Relaxed structures: InGa2As3

One point defect at a time was put into InGa2As3: Ga vacancy (site 2 of 4); Ga vacancy (site 3 of 4). The perfect cell has 24 atoms. Its lattice was held, and the atoms relaxed.

InGa2As3 (P1), relaxed in LDA (GPAW):
24
Lattice="0 8.1369 0 2.3454 4.0684 -6.6625 -10.5707 -2.0342 -0.0058" pbc="T T T"
Ga -8.234 2.034 -6.639
Ga -8.234 6.102 -6.639
As -3.864 4.068 -6.275
As -3.864 8.137 -6.275
Ga -1.54 4.068 -5.522
Ga -1.54 8.137 -5.522
As -7.814 4.069 -5.29
As -7.814 8.137 -5.29
Ga -5.503 4.068 -4.476
Ga -5.503 8.136 -4.476
As -1.091 6.103 -4.235
As -1.091 10.171 -4.235
Ga -9.384 4.069 -3.368
Ga -9.384 8.137 -3.368
As -5.138 2.034 -3.165
As -5.138 6.103 -3.165
In -2.721 2.034 -2.235
In -2.721 6.102 -2.235
As -9.136 2.035 -1.983
As -9.136 6.103 -1.983
In -6.695 2.034 -1.109
In -6.695 6.102 -1.109
As -2.328 0 -0.718
As -2.328 4.068 -0.718

A neutral Ga vacancy (site 2 of 4) in InGa2As3 (P1), 24-atom cell, relaxed in LDA (GPAW):
23
Lattice="0 8.1369 0 2.3454 4.0684 -6.6625 -10.5707 -2.0342 -0.0058" pbc="T T T"
Ga -8.218 2.089 -6.587
Ga -8.19 6.054 -6.593
As -3.862 8.131 -6.328
As -4.074 4.069 -5.966
Ga -1.643 4.063 -5.539
Ga -1.539 8.131 -5.533
As -7.804 8.139 -5.292
As -7.659 4.075 -5.174
Ga -5.458 8.143 -4.446
As -1.079 6.089 -4.231
As -1.091 10.173 -4.235
As -5.198 2.219 -3.381
As -5.185 5.944 -3.358
Ga -9.373 8.14 -3.353
Ga -9.336 4.067 -3.35
In -2.831 2.032 -2.299
In -2.793 6.096 -2.269
As -9.089 2.028 -1.949
As -9.111 6.111 -1.947
In -6.588 1.926 -1.137
In -6.601 6.201 -1.128
As -2.367 0.017 -0.72
As -2.305 4.047 -0.737

A neutral Ga vacancy (site 3 of 4) in InGa2As3 (P1), 24-atom cell, relaxed in LDA (GPAW):
23
Lattice="0 8.1369 0 2.3454 4.0684 -6.6625 -10.5707 -2.0342 -0.0058" pbc="T T T"
Ga 2.235 4.062 -6.652
Ga 2.331 8.131 -6.654
As -3.859 8.136 -6.301
As -3.597 4.063 -6.127
Ga -1.507 8.151 -5.503
As -7.795 4.059 -5.304
As -7.817 8.136 -5.303
Ga -5.431 4.066 -4.499
Ga -5.486 8.139 -4.469
As -1.154 2.209 -4.428
As -1.128 5.981 -4.391
Ga 1.153 6.089 -3.404
Ga 1.096 10.173 -3.433
As -5.114 2.03 -3.135
As -5.136 6.108 -3.129
In -2.641 1.921 -2.25
In -2.659 6.205 -2.234
As -9.121 2.013 -2.006
As -9.191 6.117 -2
In -6.666 1.933 -1.05
In -6.709 6.196 -1.051
As -2.336 4.062 -0.774
As -2.544 0.005 -0.395
